Relaxed structures: CuAlS2

In CuAlS2, every Cu atom was replaced by Li or Au. Each began in the structure of CuAlS2, and the atoms and the lattice relaxed within its symmetry.

CuAlS2 (I-42d), relaxed in PBEsol (GPAW):
{"group": "I-42d", "cell": {"a": 5.269, "c": 10.48}, "sites": [["Al", "4b", 0, 0, 0.5], ["Cu", "4a", 0, 0, 0], ["S", "8d", 0.2475, 0.75, 0.625]]}

CuAlS2 (I-42d), relaxed in vdW-DF3-opt1 (Quantum ESPRESSO):
{"group": "I-42d", "cell": {"a": 5.271, "c": 10.474}, "sites": [["Al", "4b", 0, 0, 0.5], ["Cu", "4a", 0, 0, 0], ["S", "8d", 0.2466, 0.75, 0.625]]}

CuAlS2 (I-42d), relaxed in LDA (Quantum ESPRESSO):
{"group": "I-42d", "cell": {"a": 5.202, "c": 10.379}, "sites": [["Al", "4b", 0, 0, 0.5], ["Cu", "4a", 0, 0, 0], ["S", "8d", 0.25, 0.75, 0.125]]}

CuAlS2 (I-42d), relaxed in r2SCAN (GPAW):
{"group": "I-42d", "cell": {"a": 5.308, "c": 10.491}, "sites": [["Al", "4b", 0, 0, 0.5], ["Cu", "4a", 0, 0, 0], ["S", "8d", 0.2422, 0.75, 0.625]]}

CuAlS2 (I-42d), relaxed in revM06 (VASP):
{"group": "I-42d", "cell": {"a": 5.382, "c": 10.383}, "sites": [["Al", "4b", 0, 0, 0.5], ["Cu", "4a", 0, 0, 0], ["S", "8d", 0.2318, 0.75, 0.625]]}

LiAlS2 (I-42d), relaxed in vdW-DF3-opt1 (Quantum ESPRESSO):
{"group": "I-42d", "cell": {"a": 5.537, "c": 10.189}, "sites": [["Al", "4b", 0, 0, 0.5], ["Li", "4a", 0, 0, 0], ["S", "8d", 0.2273, 0.75, 0.625]]}

LiAlS2 (I-42d), relaxed in revM06 (VASP):
{"group": "I-42d", "cell": {"a": 5.566, "c": 10.143}, "sites": [["Al", "4b", 0, 0, 0.5], ["Li", "4a", 0, 0, 0], ["S", "8d", 0.2219, 0.75, 0.625]]}

AuAlS2 (I-42d), unstable to distortion according to a learned potential, relaxed in PBEsol (GPAW):
{"group": "I-42d", "cell": {"a": 5.569, "c": 10.627}, "sites": [["Al", "4b", 0, 0, 0.5], ["Au", "4a", 0, 0, 0], ["S", "8d", 0.2164, 0.75, 0.625]]}

AuAlS2 (I-42d), unstable to distortion according to a learned potential, relaxed in vdW-DF3-opt1 (Quantum ESPRESSO):
{"group": "I-42d", "cell": {"a": 5.596, "c": 10.574}, "sites": [["Al", "4b", 0, 0, 0.5], ["Au", "4a", 0, 0, 0], ["S", "8d", 0.2143, 0.75, 0.625]]}

AuAlS2 (I-42d), unstable to distortion according to a learned potential, relaxed in LDA (Quantum ESPRESSO):
{"group": "I-42d", "cell": {"a": 5.492, "c": 10.557}, "sites": [["Al", "4b", 0, 0, 0.5], ["Au", "4a", 0, 0, 0], ["S", "8d", 0.219, 0.75, 0.625]]}

AuAlS2 (I-42d), unstable to distortion according to a learned potential, relaxed in r2SCAN (GPAW):
{"group": "I-42d", "cell": {"a": 5.643, "c": 10.549}, "sites": [["Al", "4b", 0, 0, 0.5], ["Au", "4a", 0, 0, 0], ["S", "8d", 0.2095, 0.75, 0.625]]}

AuAlS2 (I-42d), unstable to distortion according to a learned potential, relaxed in revM06 (VASP):
{"group": "I-42d", "cell": {"a": 5.714, "c": 10.348}, "sites": [["Al", "4b", 0, 0, 0.5], ["Au", "4a", 0, 0, 0], ["S", "8d", 0.2028, 0.75, 0.625]]}
